Monoclinic HfTiMo2Si8 from first principles

HfTiMo2Si8 was derived from HfTiTa2Si8 (P2; itself made from TiSi2 by substitution) by replacing Ta by Mo.

We optimised the atoms and lattice with plane-wave r2SCAN in VASP, keeping the symmetry. For comparison we relaxed it with PBEsol (VASP) and the machine-learned potential SevenNet-0.

Computing times, on virtual CPUs of a shared Intel Xeon server
Method | k-points | One run
r2SCAN (VASP) | 7×4×7 | not given
PBEsol (VASP) | 7×4×7 | not given
rSCAN (Quantum ESPRESSO) | 7×4×7 | 4.4 min on 16 CPUs
SevenNet-0 | n/a | under 1 s on 1 CPU
One run is the wall time to compute the 12-atom cell from scratch, at fixed geometry with those k-points, plus any analysis of its bands, orbitals and charges, which differs between methods.

The density of states is a broadened average over interpolated bands, and can be 20% or more from the value at the Fermi level itself.

The crystal is monoclinic (P2). Its primitive cell in POSCAR format:
HfTiMo2Si8
1.0
-2.3172 0 -4.1232
0 8.3681 0
4.9116 0 -0.0341
Si Ti Hf Mo
8 1 1 2
Direct
0 0.1561 0
0 0.8486 0
0 0.9077 0.5
0 0.5986 0.5
0.5 0.6562 0
0.5 0.3371 0
0.5 0.3984 0.5
0.5 0.0952 0.5
0 0.2496 0.5
0 0.4983 0
0.5 0 0
0.5 0.7542 0.5

At 0 K, SevenNet-0 finds no imaginary vibration in a supercell of 48 atoms.

Method | Formation energy (eV/atom) | Volume per atom (Å³) | Bulk modulus (GPa) | Density of states within 0.4 eV of E_F (states/eV per atom)
r2SCAN | −0.411 | 14.18 | n/a | 0.32
PBEsol | −0.559 | 14.00 | n/a | 0.36
SevenNet-0 | −0.538 | 14.44 | 176 | n/a

It has no band gap in r2SCAN.